Relaxed structures: V2MoCr

In V2MoCr, a fraction x of the Cr atoms was replaced by Ti. Every composition used one cell of 12 atoms with 3 of these sites, and the atoms and the lattice relaxed.

V2MoCr (Immm), relaxed in r2SCAN:
{"group": "Immm", "cell": {"a": 4.209, "b": 4.223, "c": 5.962}, "sites": [["Cr", "2c", 0, 0, 0.5], ["Mo", "2a", 0, 0, 0], ["V", "4j", 0, 0.5, 0.2499]]}

V2MoCr (Immm), relaxed in PBEsol:
{"group": "Immm", "cell": {"a": 4.185, "b": 4.191, "c": 5.922}, "sites": [["Cr", "2c", 0, 0, 0.5], ["Mo", "2a", 0, 0, 0], ["V", "4j", 0, 0.5, 0.25]]}

V2MoCr (Immm), relaxed in r2SCAN+rVV10:
{"group": "Immm", "cell": {"a": 4.198, "b": 4.212, "c": 5.947}, "sites": [["Cr", "2c", 0, 0, 0.5], ["Mo", "2a", 0, 0, 0], ["V", "4j", 0, 0.5, 0.2499]]}

V6Mo3TiCr2 (Immm), relaxed in PBEsol:
{"group": "Immm", "cell": {"a": 4.23, "b": 5.987, "c": 12.699}, "sites": [["Cr", "4j", 0, 0.5, 0.1678], ["Mo", "2c", 0, 0, 0.5], ["Mo", "4i", 0, 0, 0.1654], ["Ti", "2b", 0, 0.5, 0.5], ["V", "4g", 0, 0.2613, 0], ["V", "8l", 0, 0.2453, 0.3291]]}

V6Mo3TiCr2 (Immm), relaxed in r2SCAN+rVV10:
{"group": "Immm", "cell": {"a": 4.247, "b": 6.024, "c": 12.764}, "sites": [["Cr", "4j", 0, 0.5, 0.1682], ["Mo", "2c", 0, 0, 0.5], ["Mo", "4i", 0, 0, 0.1645], ["Ti", "2b", 0, 0.5, 0.5], ["V", "4g", 0, 0.2632, 0], ["V", "8l", 0, 0.2448, 0.3286]]}

V6Mo3TiCr2 (Immm), relaxed in HSE03:
{"group": "Immm", "cell": {"a": 4.238, "b": 6.022, "c": 12.739}, "sites": [["Cr", "4j", 0, 0.5, 0.1689], ["Mo", "2c", 0, 0, 0.5], ["Mo", "4i", 0, 0, 0.1628], ["Ti", "2b", 0, 0.5, 0.5], ["V", "4g", 0, 0.2667, 0], ["V", "8l", 0, 0.244, 0.3276]]}

V6Mo3TiCr2 (Immm), relaxed in HSE06:
{"group": "Immm", "cell": {"a": 4.127, "b": 6.067, "c": 12.976}, "sites": [["Cr", "4j", 0, 0.5, 0.1681], ["Mo", "2c", 0, 0, 0.5], ["Mo", "4i", 0, 0, 0.1623], ["Ti", "2b", 0, 0.5, 0.5], ["V", "4g", 0, 0.2676, 0], ["V", "8l", 0, 0.2417, 0.3286]]}

V6Mo3Ti2Cr (Immm), relaxed in PBEsol:
{"group": "Immm", "cell": {"a": 4.276, "b": 6.068, "c": 12.795}, "sites": [["Cr", "2b", 0, 0.5, 0.5], ["Mo", "2c", 0, 0, 0.5], ["Mo", "4i", 0, 0, 0.1676], ["Ti", "4j", 0, 0.5, 0.1648], ["V", "4g", 0, 0.2378, 0], ["V", "8l", 0, 0.258, 0.3399]]}

V6Mo3Ti2Cr (Immm), relaxed in HSE03:
{"group": "Immm", "cell": {"a": 4.291, "b": 6.145, "c": 12.797}, "sites": [["Cr", "2b", 0, 0.5, 0.5], ["Mo", "2c", 0, 0, 0.5], ["Mo", "4i", 0, 0, 0.1687], ["Ti", "4j", 0, 0.5, 0.1632], ["V", "4g", 0, 0.2327, 0], ["V", "8l", 0, 0.2622, 0.3429]]}

V6Mo3Ti2Cr (Immm), relaxed in HSE06:
{"group": "Immm", "cell": {"a": 4.28, "b": 6.155, "c": 12.804}, "sites": [["Cr", "2b", 0, 0.5, 0.5], ["Mo", "2c", 0, 0, 0.5], ["Mo", "4i", 0, 0, 0.1689], ["Ti", "4j", 0, 0.5, 0.1629], ["V", "4g", 0, 0.2317, 0], ["V", "8l", 0, 0.2628, 0.3432]]}

V2MoTi (Immm), relaxed in r2SCAN:
{"group": "Immm", "cell": {"a": 4.353, "b": 4.358, "c": 6.156}, "sites": [["Mo", "2a", 0, 0, 0], ["Ti", "2c", 0, 0, 0.5], ["V", "4j", 0, 0.5, 0.2501]]}

V2MoTi (started in Immm), relaxed in PBEsol:
{"group": "I4/mmm", "cell": {"a": 4.317, "c": 6.104}, "sites": [["Mo", "2a", 0, 0, 0], ["Ti", "2b", 0, 0, 0.5], ["V", "4d", 0, 0.5, 0.25]]}

V2MoTi (Immm), relaxed in r2SCAN+rVV10:
{"group": "Immm", "cell": {"a": 4.342, "b": 4.347, "c": 6.139}, "sites": [["Mo", "2a", 0, 0, 0], ["Ti", "2c", 0, 0, 0.5], ["V", "4j", 0, 0.5, 0.2501]]}

V2MoTi (Immm), relaxed in HSE03:
{"group": "Immm", "cell": {"a": 4.331, "b": 4.348, "c": 6.134}, "sites": [["Mo", "2a", 0, 0, 0], ["Ti", "2c", 0, 0, 0.5], ["V", "4j", 0, 0.5, 0.2504]]}

V2MoTi (Immm), relaxed in HSE06:
{"group": "Immm", "cell": {"a": 4.336, "b": 4.344, "c": 6.125}, "sites": [["Mo", "2a", 0, 0, 0], ["Ti", "2c", 0, 0, 0.5], ["V", "4j", 0, 0.5, 0.2502]]}
